Relaxed structures: GeNO2

One point defect at a time was put into GeNO2: N vacancy (site 1 of 2); O vacancy (site 3 of 4); Ge vacancy (site 2 of 2). The perfect cell has 32 atoms. Its lattice was held, and the atoms relaxed.

GeNO2 (Pm), relaxed in r2SCAN+D3(BJ) (our DFT code):
{"group": "Pm", "cell": {"a": 4.933, "b": 2.974, "c": 8.122, "beta": 104.99}, "sites": [["Ge", "1a", 0.6017, 0, 0.2337], ["Ge", "1a", 0.9961, 0, 0.9845], ["N", "1a", 0.1264, 0, 0.573], ["N", "1a", 0.3521, 0, 0.6326], ["O", "1a", 0.3633, 0, 0.0314], ["O", "1a", 0.9285, 0, 0.1863], ["O", "1b", 0.5674, 0.5, 0.3425], ["O", "1b", 0.8747, 0.5, 0.8741]]}

GeNO2 (Pm), relaxed in r2SCAN+rVV10 (our DFT code):
{"group": "Pm", "cell": {"a": 4.894, "b": 2.972, "c": 8.047, "beta": 104.73}, "sites": [["Ge", "1a", 0.6021, 0, 0.2352], ["Ge", "1a", 0.9972, 0, 0.983], ["N", "1a", 0.1231, 0, 0.5716], ["N", "1a", 0.349, 0, 0.6344], ["O", "1a", 0.3672, 0, 0.0297], ["O", "1a", 0.9325, 0, 0.1879], ["O", "1b", 0.565, 0.5, 0.3447], ["O", "1b", 0.8745, 0.5, 0.8717]]}

GeNO2 (Pm), relaxed in LDA (CP2K):
{"group": "Pm", "cell": {"a": 4.848, "b": 2.928, "c": 7.871, "beta": 105.58}, "sites": [["Ge", "1a", 0.6047, 0, 0.2374], ["Ge", "1a", 0.9932, 0, 0.9803], ["N", "1a", 0.1245, 0, 0.5651], ["N", "1a", 0.3528, 0, 0.6427], ["O", "1a", 0.3637, 0, 0.0293], ["O", "1a", 0.9319, 0, 0.1877], ["O", "1b", 0.571, 0.5, 0.3497], ["O", "1b", 0.8685, 0.5, 0.8659]]}

A neutral N vacancy (site 1 of 2) in GeNO2 (Pm), 32-atom cell, spin-polarized, relaxed in r2SCAN+D3(BJ) (our DFT code):
31
Lattice="-4.9325 5.9484 -0.0172 -4.9325 -5.9484 -0.0172 2.805 0 7.8554" pbc="T T T"
O -3.207 -2.975 0.232
O -8.128 0 0.231
O -3.202 0 0.207
O -3.207 2.975 0.232
O -5.68 -2.981 1.435
O -5.663 0 1.43
O -5.68 2.981 1.435
O -0.751 0 1.463
Ge -2.459 -2.974 1.82
Ge -7.372 0 1.816
Ge -2.47 0 1.802
Ge -2.459 2.974 1.82
O -2.842 -4.46 2.682
O -2.869 -1.483 2.664
O -2.869 1.483 2.664
O -2.842 4.46 2.682
N -5.52 0 4.444
N -5.468 -3.093 4.467
N -5.468 3.093 4.467
N -0.93 0 4.63
N -4.489 -3.124 4.952
N -4.562 0 4.971
N -4.489 3.124 4.952
O -2.467 -4.471 6.848
O -2.487 -1.493 6.842
O -2.487 1.493 6.842
O -2.467 4.471 6.848
Ge -2.113 -2.978 7.71
Ge -7.032 0 7.712
Ge -2.111 0 7.696
Ge -2.113 2.978 7.71

A neutral N vacancy (site 1 of 2) in GeNO2 (Pm), 32-atom cell, spin-polarized, relaxed in rVV10 (our DFT code):
31
Lattice="-4.9763 6.0366 -0.0023 -4.9763 -6.0366 -0.0023 2.8064 0 7.7585" pbc="T T T"
O -3.225 -3.021 0.2
O -8.189 0 0.213
O -3.215 0 0.175
O -3.225 3.021 0.2
O -5.716 -3.025 1.469
O -5.696 0 1.461
O -0.741 0 1.486
O -5.716 3.025 1.469
Ge -2.489 -3.019 1.836
Ge -7.443 0 1.845
Ge -2.498 0 1.819
Ge -2.489 3.019 1.836
O -2.885 -4.527 2.728
O -2.917 -1.505 2.709
O -2.917 1.505 2.709
O -2.885 4.527 2.728
N -5.58 0 4.445
N -5.535 -3.156 4.478
N -5.535 3.156 4.478
N -0.932 0 4.602
N -4.507 -3.157 4.882
N -4.579 0 4.91
N -4.507 3.157 4.882
O -2.546 -4.539 6.705
O -2.564 -1.516 6.698
O -2.564 1.516 6.698
O -2.546 4.539 6.705
Ge -2.17 -3.023 7.595
Ge -7.133 0 7.614
Ge -2.163 0 7.578
Ge -2.17 3.023 7.595

A neutral N vacancy (site 1 of 2) in GeNO2 (Pm), 32-atom cell, spin-polarized, relaxed in r2SCAN+rVV10 (our DFT code):
31
Lattice="-4.8939 5.9445 -0.029 -4.8939 -5.9445 -0.029 2.802 0 7.7997" pbc="T T T"
O -3.162 -2.973 0.209
O -8.044 0 0.195
O -3.157 0 0.181
O -3.162 2.973 0.209
O -5.619 -2.979 1.424
O -5.601 0 1.418
O -5.619 2.979 1.424
O -0.729 0 1.464
Ge -2.44 -2.972 1.812
Ge -7.313 0 1.795
Ge -2.451 0 1.791
Ge -2.44 2.972 1.812
O -2.833 -4.458 2.67
O -2.859 -1.481 2.652
O -2.859 1.481 2.652
O -2.833 4.458 2.67
N -5.442 -3.08 4.428
N -5.474 0 4.399
N -5.442 3.08 4.428
N -0.871 0 4.58
N -4.457 -3.112 4.902
N -4.512 0 4.919
N -4.457 3.112 4.902
O -2.432 -4.468 6.77
O -2.453 -1.493 6.764
O -2.453 1.493 6.764
O -2.432 4.468 6.77
Ge -2.073 -2.976 7.633
Ge -6.953 0 7.623
Ge -2.071 0 7.617
Ge -2.073 2.976 7.633

A neutral N vacancy (site 1 of 2) in GeNO2 (Pm), 32-atom cell, spin-polarized, relaxed in LDA (CP2K):
31
Lattice="-4.848 5.855 -0.001 -4.848 -5.855 -0.001 2.7322 0 7.5819" pbc="T T T"
O -3.14 -2.931 0.216
O -7.978 0 0.246
O -3.135 0 0.185
O -3.14 2.931 0.216
O -5.567 -2.936 1.418
O -5.546 0 1.407
O -0.729 0 1.438
O -5.567 2.936 1.418
Ge -2.41 -2.927 1.794
Ge -7.23 0 1.815
Ge -2.429 0 1.773
Ge -2.41 2.927 1.794
O -2.833 -1.46 2.631
O -2.833 1.46 2.631
O -2.784 -4.388 2.661
O -2.784 4.388 2.661
N -5.391 -3.099 4.285
N -5.41 0 4.25
N -5.391 3.099 4.285
N -1.098 0 4.465
N -4.438 -3.086 4.858
N -4.507 0 4.898
N -4.438 3.086 4.858
O -2.454 -4.405 6.57
O -2.478 -1.473 6.558
O -2.478 1.473 6.558
O -2.454 4.405 6.57
Ge -2.1 -2.933 7.427
Ge -2.099 0 7.405
Ge -2.1 2.933 7.427
Ge -6.935 0 7.456

A neutral O vacancy (site 3 of 4) in GeNO2 (Pm), 32-atom cell, relaxed in r2SCAN+D3(BJ) (our DFT code):
{"group": "Cm", "cell": {"a": 9.865, "b": 11.897, "c": 8.341, "beta": 109.85}, "sites": [["Ge", "4b", 0.1914, 0.3752, 0.2297], ["Ge", "4b", 0.1927, 0.1251, 0.2323], ["Ge", "4b", 0.37, 0.1285, 0.9826], ["Ge", "4b", 0.3718, 0.388, 0.9812], ["N", "4b", 0.0008, 0.3726, 0.6235], ["N", "4b", 0.0155, 0.1202, 0.6393], ["N", "4b", 0.0935, 0.1285, 0.5733], ["N", "4b", 0.1026, 0.3773, 0.5988], ["O", "2a", 0.2617, 0.5, 0.3411], ["O", "2a", 0.2655, 0, 0.3408], ["O", "2a", 0.3758, 0, 0.8761], ["O", "4b", 0.0048, 0.3738, 0.1848], ["O", "4b", 0.0057, 0.1235, 0.1856], ["O", "4b", 0.2092, 0.1254, 0.029], ["O", "4b", 0.2105, 0.3765, 0.0282], ["O", "4b", 0.2633, 0.2507, 0.3401], ["O", "4b", 0.3767, 0.2565, 0.8768]]}

A neutral O vacancy (site 3 of 4) in GeNO2 (Pm), 32-atom cell, relaxed in rVV10 (our DFT code):
{"group": "Cm", "cell": {"a": 9.953, "b": 12.073, "c": 8.25, "beta": 109.91}, "sites": [["Ge", "4b", 0.193, 0.3753, 0.232], ["Ge", "4b", 0.1933, 0.1252, 0.2366], ["Ge", "4b", 0.3703, 0.1278, 0.9787], ["Ge", "4b", 0.3718, 0.3866, 0.974], ["N", "4b", 0.0127, 0.1186, 0.6423], ["N", "4b", 0.0901, 0.13, 0.5744], ["N", "4b", 0.108, 0.3788, 0.6099], ["N", "4b", 0.499, 0.1279, 0.6153], ["O", "2a", 0.2659, 0.5, 0.3485], ["O", "2a", 0.2674, 0, 0.3507], ["O", "2a", 0.3763, 0, 0.8657], ["O", "4b", 0.004, 0.1242, 0.1882], ["O", "4b", 0.0045, 0.3744, 0.1892], ["O", "4b", 0.2069, 0.1248, 0.0251], ["O", "4b", 0.2077, 0.3755, 0.0217], ["O", "4b", 0.2666, 0.251, 0.3487], ["O", "4b", 0.3776, 0.2544, 0.8654]]}

A neutral O vacancy (site 3 of 4) in GeNO2 (Pm), 32-atom cell, relaxed in r2SCAN+rVV10 (our DFT code):
{"group": "Cm", "cell": {"a": 9.788, "b": 11.889, "c": 8.288, "beta": 110.1}, "sites": [["Ge", "4b", 0.1921, 0.3752, 0.231], ["Ge", "4b", 0.1932, 0.1251, 0.2338], ["Ge", "4b", 0.3689, 0.1285, 0.9813], ["Ge", "4b", 0.3708, 0.3881, 0.9797], ["N", "4b", 0.002, 0.3726, 0.6239], ["N", "4b", 0.0161, 0.1203, 0.6389], ["N", "4b", 0.0954, 0.1285, 0.5737], ["N", "4b", 0.1037, 0.3774, 0.5972], ["O", "2a", 0.2642, 0.5, 0.3431], ["O", "2a", 0.2677, 0, 0.343], ["O", "2a", 0.375, 0, 0.874], ["O", "4b", 0.0038, 0.3738, 0.1866], ["O", "4b", 0.0045, 0.1235, 0.1874], ["O", "4b", 0.2066, 0.1253, 0.0273], ["O", "4b", 0.2078, 0.3765, 0.0262], ["O", "4b", 0.2657, 0.2507, 0.3422], ["O", "4b", 0.376, 0.2565, 0.8746]]}
